Relaxed structures: GeSiCSn

Films of GeSiCSn with (11-20) faces were cut to different thicknesses. Each has the bulk's composition, and bare surfaces. Indices refer to the conventional cell of the ordered crystal (P3m1). The in-plane lattice was held at the bulk's, and all atoms relaxed.

The (11-20) surface of GeSiCSn (P3m1), 5.6 Å film, relaxed in PBE (Quantum ESPRESSO):
12
Lattice="6.241 0 0 0 6.4973 0 0 0 16.748" pbc="T T F"
Ge 0.233 5.68 6.014
C 2.812 3.316 6.702
Si 1.044 3.488 6.728
Sn 3.895 5.156 6.751
Ge 0.012 1.999 8.374
Sn 3.563 2.067 8.374
Si 0.983 6.214 8.374
C 2.878 6.417 8.374
C 2.812 3.316 10.046
Si 1.044 3.488 10.02
Sn 3.895 5.156 9.997
Ge 0.233 5.68 10.734
